Relaxed structures: Mg5VO6

In Mg5VO6, every V atom was replaced by Nb or Ta. Each began in the structure of Mg5VO6, and the atoms and the lattice relaxed within its symmetry.

Mg5VO6 (C2/m), spin-polarized, relaxed in BLYP (VASP):
{"group": "C2/m", "cell": {"a": 5.257, "b": 9.109, "c": 5.255, "beta": 109.46}, "sites": [["Mg", "2a", 0, 0, 0], ["Mg", "4g", 0, 0.3338, 0], ["Mg", "4h", 0, 0.1669, 0.5], ["O", "4i", 0.2456, 0, 0.755], ["O", "8j", 0.2458, 0.1697, 0.2471], ["V", "2d", 0, 0.5, 0.5]]}

Mg5VO6 (C2/m), spin-polarized, relaxed in vdW-DF2 (VASP):
{"group": "C2/m", "cell": {"a": 5.271, "b": 9.135, "c": 5.269, "beta": 109.47}, "sites": [["Mg", "2a", 0, 0, 0], ["Mg", "4g", 0, 0.3336, 0], ["Mg", "4h", 0, 0.167, 0.5], ["O", "4i", 0.245, 0, 0.7558], ["O", "8j", 0.2452, 0.1702, 0.2469], ["V", "2d", 0, 0.5, 0.5]]}

Mg5VO6 (C2/m), spin-polarized, relaxed in r2SCAN+rVV10 (our DFT code):
{"group": "C2/m", "cell": {"a": 5.164, "b": 8.947, "c": 5.162, "beta": 109.47}, "sites": [["Mg", "2a", 0, 0, 0], ["Mg", "4g", 0, 0.3338, 0], ["Mg", "4h", 0, 0.1669, 0.5], ["O", "4i", 0.2457, 0, 0.7547], ["O", "8j", 0.2459, 0.1696, 0.2472], ["V", "2d", 0, 0.5, 0.5]]}

Mg5VO6 (C2/m), spin-polarized, relaxed in LDA (SIESTA):
{"group": "C2/m", "cell": {"a": 5.134, "b": 8.893, "c": 5.132, "beta": 109.47}, "sites": [["Mg", "2a", 0, 0, 0], ["Mg", "4g", 0, 0.3341, 0], ["Mg", "4h", 0, 0.1668, 0.5], ["O", "4i", 0.2472, 0, 0.7529], ["O", "8j", 0.2474, 0.1685, 0.248], ["V", "2d", 0, 0.5, 0.5]]}

Mg5NbO6 (C2/m), relaxed in vdW-DF2 (VASP) (doubtful: a missing or small moment may come from starting with too little spin, or none):
{"group": "C2/m", "cell": {"a": 5.362, "b": 9.29, "c": 5.331, "beta": 109.81}, "sites": [["Mg", "2a", 0, 0, 0], ["Mg", "4g", 0, 0.3334, 0], ["Mg", "4h", 0, 0.1666, 0.5], ["Nb", "2d", 0, 0.5, 0.5], ["O", "4i", 0.2363, 0, 0.7635], ["O", "8j", 0.2388, 0.1762, 0.2455]]}

Mg5NbO6 (C2/m), relaxed in r2SCAN+rVV10 (our DFT code) (doubtful: a missing or small moment may come from starting with too little spin, or none):
{"group": "C2/m", "cell": {"a": 5.246, "b": 9.059, "c": 5.221, "beta": 109.89}, "sites": [["Mg", "2a", 0, 0, 0], ["Mg", "4g", 0, 0.3346, 0], ["Mg", "4h", 0, 0.1658, 0.5], ["Nb", "2d", 0, 0.5, 0.5], ["O", "4i", 0.2365, 0, 0.7632], ["O", "8j", 0.2397, 0.1751, 0.2454]]}

Mg5TaO6 (C2/m), relaxed in BLYP (VASP) (doubtful: a missing or small moment may come from starting with too little spin, or none):
{"group": "C2/m", "cell": {"a": 5.245, "b": 9.669, "c": 5.26, "beta": 109.9}, "sites": [["Mg", "2a", 0, 0, 0], ["Mg", "4g", 0, 0.3298, 0], ["Mg", "4h", 0, 0.166, 0.5], ["O", "4i", 0.2494, 0, 0.7556], ["O", "8j", 0.2421, 0.317, 0.7477], ["Ta", "2d", 0, 0.5, 0.5]]}

Mg5TaO6 (C2/m), relaxed in vdW-DF2 (VASP) (doubtful: a missing or small moment may come from starting with too little spin, or none):
{"group": "C2/m", "cell": {"a": 5.26, "b": 9.736, "c": 5.272, "beta": 109.84}, "sites": [["Mg", "2a", 0, 0, 0], ["Mg", "4g", 0, 0.3292, 0], ["Mg", "4h", 0, 0.1664, 0.5], ["O", "4i", 0.2484, 0, 0.7561], ["O", "8j", 0.2426, 0.3159, 0.7478], ["Ta", "2d", 0, 0.5, 0.5]]}

Mg5TaO6 (C2/m), relaxed in r2SCAN+rVV10 (our DFT code) (doubtful: a missing or small moment may come from starting with too little spin, or none):
{"group": "C2/m", "cell": {"a": 5.142, "b": 9.469, "c": 5.153, "beta": 110.01}, "sites": [["Mg", "2a", 0, 0, 0], ["Mg", "4g", 0, 0.3309, 0], ["Mg", "4h", 0, 0.1657, 0.5], ["O", "4i", 0.2496, 0, 0.7553], ["O", "8j", 0.245, 0.3172, 0.7483], ["Ta", "2d", 0, 0.5, 0.5]]}

Mg5TaO6 (C2/m), relaxed in HSE06 (our DFT code) (doubtful: a missing or small moment may come from starting with too little spin, or none):
{"group": "C2/m", "cell": {"a": 5.149, "b": 9.483, "c": 5.162, "beta": 110.11}, "sites": [["Mg", "2a", 0, 0, 0], ["Mg", "4g", 0, 0.3313, 0], ["Mg", "4h", 0, 0.165, 0.5], ["O", "4i", 0.2496, 0.5, 0.2456], ["O", "8j", 0.2428, 0.3166, 0.7476], ["Ta", "2d", 0, 0.5, 0.5]]}

Mg5TaO6 (C2/m), relaxed in LDA (SIESTA) (doubtful: a missing or small moment may come from starting with too little spin, or none):
{"group": "C2/m", "cell": {"a": 5.212, "b": 9.082, "c": 5.18, "beta": 109.83}, "sites": [["Mg", "2a", 0, 0, 0], ["Mg", "4g", 0, 0.3344, 0], ["Mg", "4h", 0, 0.1663, 0.5], ["O", "4i", 0.2398, 0, 0.7578], ["O", "8j", 0.243, 0.1746, 0.2473], ["Ta", "2d", 0, 0.5, 0.5]]}
